Relaxed structures: In2Al3P2As3

Hydrostatic pressure was applied to In2Al3P2As3. The atoms and the lattice relaxed at each pressure.

In2Al3P2As3 (R3m), relaxed in r2SCAN+D4 (our DFT code):
{"group": "R3m", "cell": {"a": 4.062, "c": 49.914}, "sites": [["Al", "3a", 0, 0, 0.0014], ["Al", "3a", 0, 0, 0.3963], ["Al", "3a", 0, 0, 0.6031], ["As", "3a", 0, 0, 0.5544], ["As", "3a", 0, 0, 0.7454], ["As", "3a", 0, 0, 0.9522], ["In", "3a", 0, 0, 0.2004], ["In", "3a", 0, 0, 0.7981], ["P", "3a", 0, 0, 0.1497], ["P", "3a", 0, 0, 0.3488]]}

In2Al3P2As3 (R3m), relaxed in PBEsol+D3 (SIESTA):
{"group": "R3m", "cell": {"a": 4.069, "c": 49.948}, "sites": [["Al", "3a", 0, 0, 0.0016], ["Al", "3a", 0, 0, 0.3964], ["Al", "3a", 0, 0, 0.6032], ["As", "3a", 0, 0, 0.5543], ["As", "3a", 0, 0, 0.7455], ["As", "3a", 0, 0, 0.9523], ["In", "3a", 0, 0, 0.2003], ["In", "3a", 0, 0, 0.7981], ["P", "3a", 0, 0, 0.1497], ["P", "3a", 0, 0, 0.3488]]}

In2Al3P2As3 (R3m), at 2 GPa, relaxed in r2SCAN (our DFT code):
{"group": "R3m", "cell": {"a": 4.039, "c": 49.656}, "sites": [["Al", "3a", 0, 0, 0.0014], ["Al", "3a", 0, 0, 0.3963], ["Al", "3a", 0, 0, 0.6032], ["As", "3a", 0, 0, 0.5545], ["As", "3a", 0, 0, 0.7453], ["As", "3a", 0, 0, 0.9523], ["In", "3a", 0, 0, 0.2004], ["In", "3a", 0, 0, 0.798], ["P", "3a", 0, 0, 0.1497], ["P", "3a", 0, 0, 0.3488]]}

In2Al3P2As3 (R3m), at 2 GPa, relaxed in PBEsol (our DFT code):
{"group": "R3m", "cell": {"a": 4.03, "c": 49.483}, "sites": [["Al", "3a", 0, 0, 0.3968], ["Al", "3a", 0, 0, 0.6036], ["Al", "3a", 0, 0, 0.9984], ["As", "3a", 0, 0, 0.0477], ["As", "3a", 0, 0, 0.2546], ["As", "3a", 0, 0, 0.4457], ["In", "3a", 0, 0, 0.2019], ["In", "3a", 0, 0, 0.7997], ["P", "3a", 0, 0, 0.6512], ["P", "3a", 0, 0, 0.8504]]}

In2Al3P2As3 (R3m), at 2 GPa, relaxed in r2SCAN+D4 (our DFT code):
{"group": "R3m", "cell": {"a": 4.027, "c": 49.509}, "sites": [["Al", "3a", 0, 0, 0.0014], ["Al", "3a", 0, 0, 0.3963], ["Al", "3a", 0, 0, 0.6032], ["As", "3a", 0, 0, 0.5545], ["As", "3a", 0, 0, 0.7453], ["As", "3a", 0, 0, 0.9523], ["In", "3a", 0, 0, 0.2004], ["In", "3a", 0, 0, 0.798], ["P", "3a", 0, 0, 0.1497], ["P", "3a", 0, 0, 0.3488]]}

In2Al3P2As3 (R3m), at 2 GPa, relaxed in PBEsol+D3 (SIESTA):
{"group": "R3m", "cell": {"a": 4.032, "c": 49.518}, "sites": [["Al", "3a", 0, 0, 0.3967], ["Al", "3a", 0, 0, 0.6037], ["Al", "3a", 0, 0, 0.9983], ["As", "3a", 0, 0, 0.0477], ["As", "3a", 0, 0, 0.2546], ["As", "3a", 0, 0, 0.4456], ["In", "3a", 0, 0, 0.202], ["In", "3a", 0, 0, 0.7998], ["P", "3a", 0, 0, 0.6513], ["P", "3a", 0, 0, 0.8504]]}

In2Al3P2As3 (R3m), at 4 GPa, relaxed in r2SCAN (our DFT code):
{"group": "R3m", "cell": {"a": 4.007, "c": 49.284}, "sites": [["Al", "3a", 0, 0, 0.0015], ["Al", "3a", 0, 0, 0.3963], ["Al", "3a", 0, 0, 0.6033], ["As", "3a", 0, 0, 0.5546], ["As", "3a", 0, 0, 0.7453], ["As", "3a", 0, 0, 0.9523], ["In", "3a", 0, 0, 0.2004], ["In", "3a", 0, 0, 0.7979], ["P", "3a", 0, 0, 0.1497], ["P", "3a", 0, 0, 0.3488]]}

In2Al3P2As3 (R3m), at 4 GPa, relaxed in PBEsol (our DFT code):
{"group": "R3m", "cell": {"a": 3.997, "c": 49.097}, "sites": [["Al", "3a", 0, 0, 0.3967], ["Al", "3a", 0, 0, 0.6036], ["Al", "3a", 0, 0, 0.9984], ["As", "3a", 0, 0, 0.0477], ["As", "3a", 0, 0, 0.2546], ["As", "3a", 0, 0, 0.4455], ["In", "3a", 0, 0, 0.202], ["In", "3a", 0, 0, 0.7998], ["P", "3a", 0, 0, 0.6513], ["P", "3a", 0, 0, 0.8504]]}

In2Al3P2As3 (R3m), at 4 GPa, relaxed in r2SCAN+D4 (our DFT code):
{"group": "R3m", "cell": {"a": 3.995, "c": 49.146}, "sites": [["Al", "3a", 0, 0, 0.0015], ["Al", "3a", 0, 0, 0.3963], ["Al", "3a", 0, 0, 0.6033], ["As", "3a", 0, 0, 0.5546], ["As", "3a", 0, 0, 0.7453], ["As", "3a", 0, 0, 0.9523], ["In", "3a", 0, 0, 0.2003], ["In", "3a", 0, 0, 0.7979], ["P", "3a", 0, 0, 0.1497], ["P", "3a", 0, 0, 0.3487]]}

In2Al3P2As3 (R3m), at 4 GPa, relaxed in PBEsol+D3 (SIESTA):
{"group": "R3m", "cell": {"a": 3.999, "c": 49.138}, "sites": [["Al", "3a", 0, 0, 0.3966], ["Al", "3a", 0, 0, 0.6037], ["Al", "3a", 0, 0, 0.9983], ["As", "3a", 0, 0, 0.0476], ["As", "3a", 0, 0, 0.2547], ["As", "3a", 0, 0, 0.4455], ["In", "3a", 0, 0, 0.2021], ["In", "3a", 0, 0, 0.7998], ["P", "3a", 0, 0, 0.6513], ["P", "3a", 0, 0, 0.8504]]}

In2Al3P2As3 (R3m), at 8 GPa, relaxed in r2SCAN (our DFT code):
{"group": "R3m", "cell": {"a": 3.951, "c": 48.641}, "sites": [["Al", "3a", 0, 0, 0.3965], ["Al", "3a", 0, 0, 0.6037], ["Al", "3a", 0, 0, 0.9984], ["As", "3a", 0, 0, 0.0476], ["As", "3a", 0, 0, 0.2548], ["As", "3a", 0, 0, 0.4452], ["In", "3a", 0, 0, 0.2023], ["In", "3a", 0, 0, 0.7997], ["P", "3a", 0, 0, 0.6513], ["P", "3a", 0, 0, 0.8503]]}

In2Al3P2As3 (R3m), at 8 GPa, relaxed in PBEsol (our DFT code):
{"group": "R3m", "cell": {"a": 3.94, "c": 48.433}, "sites": [["Al", "3a", 0, 0, 0.3965], ["Al", "3a", 0, 0, 0.6037], ["Al", "3a", 0, 0, 0.9983], ["As", "3a", 0, 0, 0.0476], ["As", "3a", 0, 0, 0.2548], ["As", "3a", 0, 0, 0.4453], ["In", "3a", 0, 0, 0.2022], ["In", "3a", 0, 0, 0.7999], ["P", "3a", 0, 0, 0.6514], ["P", "3a", 0, 0, 0.8504]]}

In2Al3P2As3 (R3m), at 8 GPa, relaxed in r2SCAN+D4 (our DFT code):
{"group": "R3m", "cell": {"a": 3.94, "c": 48.517}, "sites": [["Al", "3a", 0, 0, 0.0016], ["Al", "3a", 0, 0, 0.3963], ["Al", "3a", 0, 0, 0.6035], ["As", "3a", 0, 0, 0.5548], ["As", "3a", 0, 0, 0.7451], ["As", "3a", 0, 0, 0.9524], ["In", "3a", 0, 0, 0.2002], ["In", "3a", 0, 0, 0.7977], ["P", "3a", 0, 0, 0.1497], ["P", "3a", 0, 0, 0.3486]]}

In2Al3P2As3 (R3m), at 8 GPa, relaxed in PBEsol+D3 (SIESTA):
{"group": "R3m", "cell": {"a": 3.942, "c": 48.484}, "sites": [["Al", "3a", 0, 0, 0.3964], ["Al", "3a", 0, 0, 0.6038], ["Al", "3a", 0, 0, 0.9981], ["As", "3a", 0, 0, 0.0475], ["As", "3a", 0, 0, 0.2548], ["As", "3a", 0, 0, 0.4453], ["In", "3a", 0, 0, 0.2023], ["In", "3a", 0, 0, 0.7999], ["P", "3a", 0, 0, 0.6515], ["P", "3a", 0, 0, 0.8504]]}
